CoBiO (R-3m)

This crystal was derived from FeBiO (R-3m) by replacing Fe by Co.

How was it computed?
VASP relaxed the cell in r2SCAN, with PBE PAW potentials (O, Co, Bi_d), a 520 eV cutoff, Gaussian smearing of 0.1 eV. That geometry also served for GAM (VASP). A copy was also relaxed with PBEsol (VASP) and the machine-learned potential SevenNet-0.

Computing times, on virtual CPUs of a shared Intel Xeon server
Method | k-points | One run
r2SCAN (VASP) | 11×11×11 | not given
PBEsol (VASP) | 11×11×11 | not given
GAM (VASP) | 11×11×11 | not given
SevenNet-0 | n/a | under 1 s on 1 CPU
PBEsol+DMFT (w2dynamics) | 12×12×12 | 8.2 min on 8 CPUs
One run is the wall time to compute the 6-atom cell from scratch, at fixed geometry with those k-points, plus any analysis of its bands, orbitals and charges, which differs between methods. DMFT's k-points and times are for primitive cells, which can have fewer atoms, and one run covers its bands and all the iterations of its loop.

A machine-learned potential finds that this structure, once disturbed, distorts and gains at least 53 meV per atom. r2SCAN tends to overstate a metal's moments. GAM is a nonseparable gradient functional of the Minnesota family, made for molecules, including those with transition metals. The density of states is a broadened average over interpolated bands, and can be 20% or more from the value at the Fermi level itself. The spins were started parallel, and another order may lie lower.

Where are the atoms?
The crystal is trigonal (R-3m). Its primitive cell in fractional coordinates:
a, b, c = 3.364, 3.364, 10.47 Å; α, β, γ = 99.25°, 99.25°, 60°
O 0.3633 0.3633 0.0898
O 0.6367 0.6367 0.9102
Co 0.2945 0.2945 0.8835
Co 0.7055 0.7055 0.1165
Bi 0.1186 0.1186 0.3557
Bi 0.8814 0.8814 0.6443

What is known of its stability?
At 0 K, SevenNet-0 finds no imaginary vibration in a supercell of 24 atoms.

What does the calculation predict?
Property | Method and value
Formation energy (eV/atom) | r2SCAN gives −0.498, PBEsol gives −0.351
Spin moment per atom (μB) | r2SCAN gives 0.91, PBEsol gives 0.78, GAM gives 0.95
Volume per atom (Å³) | r2SCAN gives 16.81, PBEsol gives 15.83, SevenNet-0 gives 17.67
Bulk modulus (GPa) | SevenNet-0 gives 32
Density of states at E_F (states/eV per atom) | r2SCAN gives 0.52, PBEsol gives 0.67, GAM gives 0.78

It has no band gap in r2SCAN, and the states at the Fermi level are mainly Co d. Dynamical mean-field theory (PBEsol+DMFT in w2dynamics; U = 8.1 eV and J = 0.88 eV on Co d; a static U of 8 eV on O p) describes the paramagnet at 600 K. Such results depend on U and J, and some true Mott insulators stay metals. The paramagnet is a bad metal, in which d electrons of Co scatter too strongly to form quasiparticles, so it has no mass enhancement. It has unscreened d moments of up to 2.8 μB.